Relaxed structures: GeSi5N8

One point defect at a time was put into GeSi5N8: N vacancy (site 8 of 8); Si vacancy (site 3 of 5); Si interstitial. The perfect cell has 28 atoms. Its lattice was held, and the atoms relaxed.

A neutral Si vacancy (site 3 of 5) in GeSi5N8 (Pm), 28-atom cell, spin-polarized, relaxed in PBE (Quantum ESPRESSO):
27
Lattice="0 -5.9138 0 7.7461 0 -0.021 3.8549 2.9569 6.6917" pbc="T T T"
N 5.324 -2.957 0.145
N 5.329 0 0.185
Si 5.298 -4.435 1.147
Si 5.298 -1.478 1.147
Ge 2.195 -4.469 1.556
Ge 2.195 -1.445 1.556
N 6.662 -4.283 2.15
N 1.366 -2.957 2.084
N 6.662 -1.631 2.15
N 3.929 -4.436 2.217
N 3.929 -1.477 2.217
N 1.299 0 2.186
Si 7.539 -2.957 2.741
Si 4.105 -1.484 3.942
Si 4.105 1.484 3.942
N 4.89 0 4.449
N 4.901 -2.957 4.453
N 7.752 -2.957 4.476
N 7.772 0 4.628
N 10.245 -1.488 4.656
N 10.245 1.488 4.656
Si 9.389 -2.957 5.135
Si 9.422 0 5.09
Si 6.311 -2.957 5.476
Si 6.278 0 5.484
N 6.248 -1.485 6.398
N 6.248 1.485 6.398

A neutral Si interstitial in GeSi5N8 (Pm), 28-atom cell, relaxed in PBE (Quantum ESPRESSO):
29
Lattice="0 -5.9138 0 7.7461 0 -0.021 3.8549 2.9569 6.6917" pbc="T T T"
Si 0.761 -4.435 0.281
N 5.286 -2.985 0.265
N 5.286 0.028 0.265
Si 5.255 -1.478 1.192
Si 5.205 -4.435 1.258
Ge 2.218 -1.478 1.378
N 1.119 -2.972 1.581
N 1.119 0.015 1.581
N 6.652 -4.435 2.305
N 3.872 -1.478 2.261
N 6.614 -1.478 2.302
N 3.94 -4.435 2.443
Ge 2.082 -4.435 2.659
Si 7.491 -2.942 2.706
Si 7.491 -0.015 2.706
Si 4.175 -1.478 3.991
Si 4.278 1.478 4.158
N 7.932 -2.936 4.403
N 7.932 -0.021 4.403
N 5.059 -2.925 4.498
N 5.059 -0.032 4.498
N 10.285 -1.478 4.644
N 10.517 1.478 5.114
Si 9.502 -2.954 5.228
Si 9.502 -0.003 5.228
Si 6.541 -2.924 5.443
Si 6.541 -0.033 5.443
N 6.537 1.478 6.303
N 6.395 -1.478 6.392
